Relaxed structures: MgHfPtZn

Biaxial strain was applied to MgHfPtZn in the (001) plane. Positive strain is tensile. The atoms and the rest of the lattice relaxed, so that the only stress is the imposed one.

MgHfPtZn (P42/mmc), relaxed in PBEsol (our DFT code):
{"group": "P4_2/mmc", "cell": {"a": 4.537, "c": 6.516}, "sites": [["Hf", "2d", 0, 0.5, 0.5], ["Mg", "2c", 0, 0.5, 0], ["Pt", "2f", 0.5, 0.5, 0.25], ["Zn", "2e", 0, 0, 0.25]]}

MgHfPtZn (P42/mmc), relaxed in r2SCAN+rVV10 (our DFT code):
{"group": "P4_2/mmc", "cell": {"a": 4.537, "c": 6.54}, "sites": [["Hf", "2d", 0, 0.5, 0.5], ["Mg", "2c", 0, 0.5, 0], ["Pt", "2f", 0.5, 0.5, 0.25], ["Zn", "2e", 0, 0, 0.25]]}

MgHfPtZn (P42/mmc), relaxed in mBEEF (VASP):
{"group": "P4_2/mmc", "cell": {"a": 4.477, "c": 6.594}, "sites": [["Hf", "2d", 0, 0.5, 0.5], ["Mg", "2c", 0, 0.5, 0], ["Pt", "2f", 0.5, 0.5, 0.25], ["Zn", "2e", 0, 0, 0.25]]}

MgHfPtZn (P42/mmc), relaxed in HSE06 (our DFT code):
{"group": "P4_2/mmc", "cell": {"a": 4.631, "c": 6.403}, "sites": [["Hf", "2d", 0, 0.5, 0.5], ["Mg", "2c", 0, 0.5, 0], ["Pt", "2f", 0.5, 0.5, 0.25], ["Zn", "2e", 0, 0, 0.25]]}

MgHfPtZn (P42/mmc), relaxed in HSEsol+SOC (our DFT code):
{"group": "P4_2/mmc", "cell": {"a": 4.588, "c": 6.342}, "sites": [["Hf", "2d", 0, 0.5, 0.5], ["Mg", "2c", 0, 0.5, 0], ["Pt", "2f", 0.5, 0.5, 0.25], ["Zn", "2e", 0, 0, 0.25]]}

MgHfPtZn (P42/mmc), +1.2% biaxial strain in the (001) plane, relaxed in r2SCAN (our DFT code):
{"group": "P4_2/mmc", "cell": {"a": 4.608, "c": 6.45}, "sites": [["Hf", "2d", 0, 0.5, 0.5], ["Mg", "2c", 0, 0.5, 0], ["Pt", "2f", 0.5, 0.5, 0.25], ["Zn", "2e", 0, 0, 0.25]]}

MgHfPtZn (P42/mmc), +1.2% biaxial strain in the (001) plane, relaxed in PBEsol (our DFT code):
{"group": "P4_2/mmc", "cell": {"a": 4.592, "c": 6.401}, "sites": [["Hf", "2d", 0, 0.5, 0.5], ["Mg", "2c", 0, 0.5, 0], ["Pt", "2f", 0.5, 0.5, 0.25], ["Zn", "2e", 0, 0, 0.25]]}

MgHfPtZn (P42/mmc), +1.2% biaxial strain in the (001) plane, relaxed in r2SCAN+rVV10 (our DFT code):
{"group": "P4_2/mmc", "cell": {"a": 4.592, "c": 6.424}, "sites": [["Hf", "2d", 0, 0.5, 0.5], ["Mg", "2c", 0, 0.5, 0], ["Pt", "2f", 0.5, 0.5, 0.25], ["Zn", "2e", 0, 0, 0.25]]}

MgHfPtZn (P42/mmc), +1.2% biaxial strain in the (001) plane, relaxed in mBEEF (VASP):
{"group": "P4_2/mmc", "cell": {"a": 4.531, "c": 6.489}, "sites": [["Hf", "2d", 0, 0.5, 0.5], ["Mg", "2c", 0, 0.5, 0], ["Pt", "2f", 0.5, 0.5, 0.25], ["Zn", "2e", 0, 0, 0.25]]}

MgHfPtZn (P42/mmc), +1.2% biaxial strain in the (001) plane, relaxed in HSE06 (our DFT code):
{"group": "P4_2/mmc", "cell": {"a": 4.687, "c": 6.341}, "sites": [["Hf", "2d", 0, 0.5, 0.5], ["Mg", "2c", 0, 0.5, 0], ["Pt", "2f", 0.5, 0.5, 0.25], ["Zn", "2e", 0, 0, 0.25]]}

MgHfPtZn (P42/mmc), +1.2% biaxial strain in the (001) plane, relaxed in HSEsol+SOC (our DFT code):
{"group": "P4_2/mmc", "cell": {"a": 4.643, "c": 6.279}, "sites": [["Hf", "2d", 0, 0.5, 0.5], ["Mg", "2c", 0, 0.5, 0], ["Pt", "2f", 0.5, 0.5, 0.25], ["Zn", "2e", 0, 0, 0.25]]}

MgHfPtZn (P42/mmc), +2.4% biaxial strain in the (001) plane, relaxed in r2SCAN (our DFT code):
{"group": "P4_2/mmc", "cell": {"a": 4.663, "c": 6.322}, "sites": [["Hf", "2d", 0, 0.5, 0.5], ["Mg", "2c", 0, 0.5, 0], ["Pt", "2f", 0.5, 0.5, 0.25], ["Zn", "2e", 0, 0, 0.25]]}

MgHfPtZn (P42/mmc), +2.4% biaxial strain in the (001) plane, relaxed in PBEsol (our DFT code):
{"group": "P4_2/mmc", "cell": {"a": 4.646, "c": 6.275}, "sites": [["Hf", "2d", 0, 0.5, 0.5], ["Mg", "2c", 0, 0.5, 0], ["Pt", "2f", 0.5, 0.5, 0.25], ["Zn", "2e", 0, 0, 0.25]]}

MgHfPtZn (P42/mmc), +2.4% biaxial strain in the (001) plane, relaxed in r2SCAN+rVV10 (our DFT code):
{"group": "P4_2/mmc", "cell": {"a": 4.646, "c": 6.299}, "sites": [["Hf", "2d", 0, 0.5, 0.5], ["Mg", "2c", 0, 0.5, 0], ["Pt", "2f", 0.5, 0.5, 0.25], ["Zn", "2e", 0, 0, 0.25]]}

MgHfPtZn (P42/mmc), +2.4% biaxial strain in the (001) plane, relaxed in mBEEF (VASP):
{"group": "P4_2/mmc", "cell": {"a": 4.585, "c": 6.382}, "sites": [["Hf", "2d", 0, 0.5, 0.5], ["Mg", "2c", 0, 0.5, 0], ["Pt", "2f", 0.5, 0.5, 0.25], ["Zn", "2e", 0, 0, 0.25]]}

MgHfPtZn (P42/mmc), +2.4% biaxial strain in the (001) plane, relaxed in HSE06 (our DFT code):
{"group": "P4_2/mmc", "cell": {"a": 4.742, "c": 6.288}, "sites": [["Hf", "2d", 0, 0.5, 0.5], ["Mg", "2c", 0, 0.5, 0], ["Pt", "2f", 0.5, 0.5, 0.25], ["Zn", "2e", 0, 0, 0.25]]}

MgHfPtZn (P42/mmc), +2.4% biaxial strain in the (001) plane, relaxed in HSEsol+SOC (our DFT code):
{"group": "P4_2/mmc", "cell": {"a": 4.698, "c": 6.222}, "sites": [["Hf", "2d", 0, 0.5, 0.5], ["Mg", "2c", 0, 0.5, 0], ["Pt", "2f", 0.5, 0.5, 0.25], ["Zn", "2e", 0, 0, 0.25]]}

MgHfPtZn (P42/mmc), +3.6% biaxial strain in the (001) plane, relaxed in r2SCAN (our DFT code):
{"group": "P4_2/mmc", "cell": {"a": 4.717, "c": 6.236}, "sites": [["Hf", "2d", 0, 0.5, 0.5], ["Mg", "2c", 0, 0.5, 0], ["Pt", "2f", 0.5, 0.5, 0.25], ["Zn", "2e", 0, 0, 0.25]]}

MgHfPtZn (P42/mmc), +3.6% biaxial strain in the (001) plane, relaxed in PBEsol (our DFT code):
{"group": "P4_2/mmc", "cell": {"a": 4.701, "c": 6.192}, "sites": [["Hf", "2d", 0, 0.5, 0.5], ["Mg", "2c", 0, 0.5, 0], ["Pt", "2f", 0.5, 0.5, 0.25], ["Zn", "2e", 0, 0, 0.25]]}

MgHfPtZn (P42/mmc), +3.6% biaxial strain in the (001) plane, relaxed in r2SCAN+rVV10 (our DFT code):
{"group": "P4_2/mmc", "cell": {"a": 4.701, "c": 6.216}, "sites": [["Hf", "2d", 0, 0.5, 0.5], ["Mg", "2c", 0, 0.5, 0], ["Pt", "2f", 0.5, 0.5, 0.25], ["Zn", "2e", 0, 0, 0.25]]}

MgHfPtZn (P42/mmc), +3.6% biaxial strain in the (001) plane, relaxed in mBEEF (VASP):
{"group": "P4_2/mmc", "cell": {"a": 4.639, "c": 6.238}, "sites": [["Hf", "2d", 0, 0.5, 0.5], ["Mg", "2c", 0, 0.5, 0], ["Pt", "2f", 0.5, 0.5, 0.25], ["Zn", "2e", 0, 0, 0.25]]}

MgHfPtZn (P42/mmc), +3.6% biaxial strain in the (001) plane, relaxed in HSE06 (our DFT code):
{"group": "P4_2/mmc", "cell": {"a": 4.798, "c": 6.238}, "sites": [["Hf", "2d", 0, 0.5, 0.5], ["Mg", "2c", 0, 0.5, 0], ["Pt", "2f", 0.5, 0.5, 0.25], ["Zn", "2e", 0, 0, 0.25]]}

MgHfPtZn (P42/mmc), +3.6% biaxial strain in the (001) plane, relaxed in HSEsol+SOC (our DFT code):
{"group": "P4_2/mmc", "cell": {"a": 4.753, "c": 6.169}, "sites": [["Hf", "2d", 0, 0.5, 0.5], ["Mg", "2c", 0, 0.5, 0], ["Pt", "2f", 0.5, 0.5, 0.25], ["Zn", "2e", 0, 0, 0.25]]}

MgHfPtZn (P42/mmc), +3.6% biaxial strain in the (001) plane, other dimensions held, relaxed in r2SCAN (our DFT code):
{"group": "P4_2/mmc", "cell": {"a": 4.717, "c": 6.561}, "sites": [["Hf", "2d", 0, 0.5, 0.5], ["Mg", "2c", 0, 0.5, 0], ["Pt", "2f", 0.5, 0.5, 0.25], ["Zn", "2e", 0, 0, 0.25]]}

MgHfPtZn (P42/mmc), +3.6% biaxial strain in the (001) plane, other dimensions held, relaxed in PBEsol (our DFT code):
{"group": "P4_2/mmc", "cell": {"a": 4.701, "c": 6.516}, "sites": [["Hf", "2d", 0, 0.5, 0.5], ["Mg", "2c", 0, 0.5, 0], ["Pt", "2f", 0.5, 0.5, 0.25], ["Zn", "2e", 0, 0, 0.25]]}

MgHfPtZn (P42/mmc), +3.6% biaxial strain in the (001) plane, other dimensions held, relaxed in r2SCAN+rVV10 (our DFT code):
{"group": "P4_2/mmc", "cell": {"a": 4.701, "c": 6.539}, "sites": [["Hf", "2d", 0, 0.5, 0.5], ["Mg", "2c", 0, 0.5, 0], ["Pt", "2f", 0.5, 0.5, 0.25], ["Zn", "2e", 0, 0, 0.25]]}

MgHfPtZn (P42/mmc), +3.6% biaxial strain in the (001) plane, other dimensions held, relaxed in mBEEF (VASP):
{"group": "P4_2/mmc", "cell": {"a": 4.639, "c": 6.593}, "sites": [["Hf", "2d", 0, 0.5, 0.5], ["Mg", "2c", 0, 0.5, 0], ["Pt", "2f", 0.5, 0.5, 0.25], ["Zn", "2e", 0, 0, 0.25]]}

MgHfPtZn (P42/mmc), +3.6% biaxial strain in the (001) plane, other dimensions held, relaxed in HSE06 (our DFT code):
{"group": "P4_2/mmc", "cell": {"a": 4.798, "c": 6.402}, "sites": [["Hf", "2d", 0, 0.5, 0.5], ["Mg", "2c", 0, 0.5, 0], ["Pt", "2f", 0.5, 0.5, 0.25], ["Zn", "2e", 0, 0, 0.25]]}

MgHfPtZn (P42/mmc), +3.6% biaxial strain in the (001) plane, other dimensions held, relaxed in HSEsol+SOC (our DFT code):
{"group": "P4_2/mmc", "cell": {"a": 4.753, "c": 6.345}, "sites": [["Hf", "2d", 0, 0.5, 0.5], ["Mg", "2c", 0, 0.5, 0], ["Pt", "2f", 0.5, 0.5, 0.25], ["Zn", "2e", 0, 0, 0.25]]}
